Relaxed structures: C2H6Se6

A uniaxial stress strained C2H6Se6 along [010]. Positive strain is tensile. The atoms and the rest of the lattice relaxed, so that the only stress is the imposed one.

C2H6Se6 (P21/c), relaxed in HSE06+D3 (VASP):
{"group": "P2_1/c", "cell": {"a": 9.314, "b": 4.342, "c": 15.419, "beta": 112.36}, "sites": [["C", "4e", 0.0547, 0.0794, 0.041], ["H", "4e", 0.1508, 0.2232, 0.207], ["H", "4e", 0.343, 0.1436, 0.9091], ["H", "4e", 0.4892, 0.7035, 0.1426], ["Se", "4e", 0.0106, 0.0464, 0.1501], ["Se", "4e", 0.2183, 0.2155, 0.5375], ["Se", "4e", 0.4058, 0.0315, 0.8404]]}

C2H6Se6 (P21/c), relaxed in r2SCAN+D3(BJ)+SOC (our DFT code):
{"group": "P2_1/c", "cell": {"a": 8.882, "b": 4.131, "c": 15.112, "beta": 109.99}, "sites": [["C", "4e", 0.0557, 0.0794, 0.0409], ["H", "4e", 0.1578, 0.2017, 0.2106], ["H", "4e", 0.3424, 0.1733, 0.9048], ["H", "4e", 0.4705, 0.7029, 0.1465], ["Se", "4e", 0.0118, 0.0217, 0.1539], ["Se", "4e", 0.2244, 0.1893, 0.5362], ["Se", "4e", 0.4094, 0.0371, 0.8356]]}

C2H6Se6 (P21/c), -0.5% uniaxial strain along [010], relaxed in HSE06+D3 (VASP):
{"group": "P2_1/c", "cell": {"a": 9.365, "b": 4.314, "c": 15.414, "beta": 112.31}, "sites": [["C", "4e", 0.0548, 0.0773, 0.0414], ["H", "4e", 0.1508, 0.2142, 0.208], ["H", "4e", 0.3438, 0.1443, 0.9101], ["H", "4e", 0.4925, 0.6924, 0.1429], ["Se", "4e", 0.0105, 0.0402, 0.1503], ["Se", "4e", 0.2189, 0.2188, 0.5389], ["Se", "4e", 0.4046, 0.0383, 0.8399]]}

C2H6Se6 (P21/c), -0.5% uniaxial strain along [010], relaxed in rVV10 (our DFT code):
{"group": "P2_1/c", "cell": {"a": 8.74, "b": 4.124, "c": 15.131, "beta": 109.6}, "sites": [["C", "4e", 0.0557, 0.0812, 0.0402], ["H", "4e", 0.1628, 0.2066, 0.2122], ["H", "4e", 0.3458, 0.1781, 0.9059], ["H", "4e", 0.4602, 0.6966, 0.1462], ["Se", "4e", 0.0105, 0.0281, 0.1557], ["Se", "4e", 0.2296, 0.1821, 0.5351], ["Se", "4e", 0.4141, 0.0411, 0.8346]]}

C2H6Se6 (P21/c), -0.5% uniaxial strain along [010], relaxed in r2SCAN+D3(BJ) (our DFT code):
{"group": "P2_1/c", "cell": {"a": 8.874, "b": 4.112, "c": 15.143, "beta": 109.91}, "sites": [["C", "4e", 0.0558, 0.0793, 0.0409], ["H", "4e", 0.1572, 0.2007, 0.2102], ["H", "4e", 0.3436, 0.1836, 0.9039], ["H", "4e", 0.4684, 0.7072, 0.1482], ["Se", "4e", 0.0111, 0.0209, 0.1535], ["Se", "4e", 0.2249, 0.189, 0.5365], ["Se", "4e", 0.409, 0.0371, 0.8354]]}

C2H6Se6 (P21/c), -1% uniaxial strain along [010], relaxed in HSE06+D3 (VASP):
{"group": "P2_1/c", "cell": {"a": 9.391, "b": 4.292, "c": 15.429, "beta": 112.23}, "sites": [["C", "4e", 0.0551, 0.0745, 0.0419], ["H", "4e", 0.1516, 0.2001, 0.209], ["H", "4e", 0.3439, 0.1495, 0.9109], ["H", "4e", 0.4947, 0.6834, 0.1432], ["Se", "4e", 0.0111, 0.0291, 0.1504], ["Se", "4e", 0.2195, 0.2207, 0.5404], ["Se", "4e", 0.4028, 0.0457, 0.8397]]}

C2H6Se6 (P21/c), -1% uniaxial strain along [010], relaxed in rVV10 (our DFT code):
{"group": "P2_1/c", "cell": {"a": 8.756, "b": 4.103, "c": 15.133, "beta": 109.55}, "sites": [["C", "4e", 0.0558, 0.0808, 0.0403], ["H", "4e", 0.163, 0.2048, 0.2123], ["H", "4e", 0.3452, 0.178, 0.9058], ["H", "4e", 0.4611, 0.696, 0.1463], ["Se", "4e", 0.0107, 0.0267, 0.1557], ["Se", "4e", 0.2297, 0.182, 0.5352], ["Se", "4e", 0.4135, 0.0403, 0.8345]]}

C2H6Se6 (P21/c), -1% uniaxial strain along [010], relaxed in r2SCAN+D3(BJ) (our DFT code):
{"group": "P2_1/c", "cell": {"a": 8.895, "b": 4.091, "c": 15.143, "beta": 109.94}, "sites": [["C", "4e", 0.056, 0.0781, 0.0411], ["H", "4e", 0.1577, 0.1943, 0.2108], ["H", "4e", 0.3436, 0.1839, 0.9047], ["H", "4e", 0.4701, 0.7047, 0.1483], ["Se", "4e", 0.0115, 0.0154, 0.1536], ["Se", "4e", 0.2251, 0.1893, 0.5373], ["Se", "4e", 0.4077, 0.0382, 0.8355]]}

C2H6Se6 (P21/c), -1.5% uniaxial strain along [010], relaxed in HSE06+D3 (VASP):
{"group": "P2_1/c", "cell": {"a": 9.433, "b": 4.27, "c": 15.41, "beta": 112.41}, "sites": [["C", "4e", 0.0553, 0.0731, 0.0423], ["H", "4e", 0.1519, 0.1937, 0.2102], ["H", "4e", 0.3432, 0.1437, 0.9124], ["H", "4e", 0.499, 0.6797, 0.1426], ["Se", "4e", 0.0114, 0.0238, 0.1507], ["Se", "4e", 0.2197, 0.2218, 0.5417], ["Se", "4e", 0.4008, 0.0451, 0.8401]]}

C2H6Se6 (P21/c), -1.5% uniaxial strain along [010], relaxed in rVV10 (our DFT code):
{"group": "P2_1/c", "cell": {"a": 8.772, "b": 4.082, "c": 15.137, "beta": 109.52}, "sites": [["C", "4e", 0.0559, 0.0804, 0.0403], ["H", "4e", 0.1633, 0.2031, 0.2124], ["H", "4e", 0.3446, 0.178, 0.9057], ["H", "4e", 0.4622, 0.6953, 0.1464], ["Se", "4e", 0.011, 0.0253, 0.1557], ["Se", "4e", 0.2299, 0.182, 0.5354], ["Se", "4e", 0.4128, 0.0395, 0.8344]]}

C2H6Se6 (P21/c), -1.5% uniaxial strain along [010], relaxed in r2SCAN+D3(BJ) (our DFT code):
{"group": "P2_1/c", "cell": {"a": 8.914, "b": 4.07, "c": 15.145, "beta": 109.92}, "sites": [["C", "4e", 0.0561, 0.0772, 0.0413], ["H", "4e", 0.1581, 0.1893, 0.2112], ["H", "4e", 0.3432, 0.1843, 0.9049], ["H", "4e", 0.4714, 0.7024, 0.1483], ["Se", "4e", 0.0119, 0.0114, 0.1536], ["Se", "4e", 0.2253, 0.1896, 0.5378], ["Se", "4e", 0.4068, 0.0391, 0.8354]]}

C2H6Se6 (P21/c), -1.5% uniaxial strain along [010], relaxed in r2SCAN+D3(BJ)+SOC (our DFT code):
{"group": "P2_1/c", "cell": {"a": 8.941, "b": 4.067, "c": 15.127, "beta": 110.0}, "sites": [["C", "4e", 0.0562, 0.076, 0.0415], ["H", "4e", 0.1586, 0.1836, 0.212], ["H", "4e", 0.343, 0.176, 0.9064], ["H", "4e", 0.4743, 0.6983, 0.1476], ["Se", "4e", 0.0124, 0.0069, 0.154], ["Se", "4e", 0.2252, 0.1902, 0.5385], ["Se", "4e", 0.4056, 0.0394, 0.8353]]}

C2H6Se6 (P21/c), -1.5% uniaxial strain along [010], other dimensions held, relaxed in HSE06+D3 (VASP):
{"group": "P2_1/c", "cell": {"a": 9.359, "b": 4.27, "c": 15.348, "beta": 112.42}, "sites": [["C", "4e", 0.0553, 0.078, 0.0415], ["H", "4e", 0.1536, 0.2156, 0.2091], ["H", "4e", 0.3401, 0.1267, 0.9102], ["H", "4e", 0.4947, 0.7039, 0.1413], ["Se", "4e", 0.013, 0.039, 0.1514], ["Se", "4e", 0.2188, 0.2148, 0.5383], ["Se", "4e", 0.4027, 0.023, 0.8401]]}

C2H6Se6 (P21/c), -1.5% uniaxial strain along [010], other dimensions held, relaxed in rVV10 (our DFT code):
{"group": "P2_1/c", "cell": {"a": 8.71, "b": 4.082, "c": 15.135, "beta": 109.6}, "sites": [["C", "4e", 0.0561, 0.0802, 0.0405], ["H", "4e", 0.1639, 0.2007, 0.2128], ["H", "4e", 0.3464, 0.1839, 0.9061], ["H", "4e", 0.4599, 0.6968, 0.1475], ["Se", "4e", 0.011, 0.0216, 0.1557], ["Se", "4e", 0.2309, 0.18, 0.536], ["Se", "4e", 0.4126, 0.041, 0.8344]]}

C2H6Se6 (P21/c), -1.5% uniaxial strain along [010], other dimensions held, relaxed in r2SCAN+D3(BJ) (our DFT code):
{"group": "P2_1/c", "cell": {"a": 8.841, "b": 4.07, "c": 15.16, "beta": 109.93}, "sites": [["C", "4e", 0.0562, 0.0796, 0.0409], ["H", "4e", 0.1587, 0.2001, 0.2103], ["H", "4e", 0.3425, 0.1829, 0.9036], ["H", "4e", 0.4684, 0.7066, 0.1482], ["Se", "4e", 0.0115, 0.02, 0.1534], ["Se", "4e", 0.2262, 0.1871, 0.5366], ["Se", "4e", 0.4081, 0.0354, 0.835]]}
